Crystal record: Pb3Hg2ZnS6 (P3m1)

This crystal was built from Cd3Hg2ZnS6 (P3m1; itself made from CdS by substitution) by replacing Cd by Pb.

Method
Structure relaxed by HSE06 in our DFT code. Relaxed separately: r2SCAN (our DFT code) and r2SCAN+SOC (our DFT code).

Computing times, on virtual CPUs of a shared Intel Xeon server
Method | k-points | One run
HSE06 (our DFT code) | 4×4×1 | 1.8 min on 1 CPU
r2SCAN (our DFT code) | 7×7×1 | 80 s on 1 CPU
r2SCAN+SOC (our DFT code) | 7×7×1 | 65 s on 2 CPUs
MS0 (VASP) | 7×7×1 | not given
HISS+SOC (our DFT code) | 4×4×1 | 3.7 min on 6 CPUs
One run is the wall time to compute the 12-atom cell from scratch, at fixed geometry with those k-points, plus any analysis of its bands, orbitals and charges, which differs between methods. Semilocal runs correct the energies, forces and stresses of HSE06 (our DFT code) and HISS+SOC (our DFT code) for a coarse k-mesh, and a single run's time leaves them out.

A machine-learned potential finds that this structure, once disturbed, distorts and gains at least 54 meV per atom. The formation energy's elemental references include the S8 molecule. The HSE06 k-mesh is coarse, which can put its gap about 0.05 eV off.

Structure
data_Pb3Hg2ZnS6
_symmetry_space_group_name_H-M 'P3m1'
_symmetry_Int_Tables_number 156
_cell_length_a 4.13
_cell_length_b 4.13
_cell_length_c 23.697
_cell_angle_alpha 90
_cell_angle_beta 90
_cell_angle_gamma 120
loop_
_atom_site_label
_atom_site_fract_x
_atom_site_fract_y
_atom_site_fract_z
S1 0.6667 0.3333 0.2658
S2 0.3333 0.6667 0.1199
S3 0.6667 0.3333 0.6525
S4 0.3333 0.6667 0.457
S5 0.6667 0.3333 0.9729
S6 0.3333 0.6667 0.7789
Zn1 0.3333 0.6667 0.6753
Pb1 0.6667 0.3333 0.5154
Pb2 0.3333 0.6667 0.323
Pb3 0.6667 0.3333 0.8362
Hg1 0.6667 0.3333 0.1512
Hg2 0.3333 0.6667 0.0059

Stability
At 0 K, HSE06 finds a vibration that is very soft or unstable.

Properties
Method | Band gap (eV) | Formation energy (eV/atom) | Volume per atom (Å³) | Harmonic-mean electron mass (m_e)
HSE06 | 1.28 | −0.391 | 29.17 | n/a
r2SCAN | 0.77 | −0.434 | 28.90 | 0.191
r2SCAN+SOC | 0.65 | −0.393 | 28.80 | n/a

In HSE06 the gap is direct.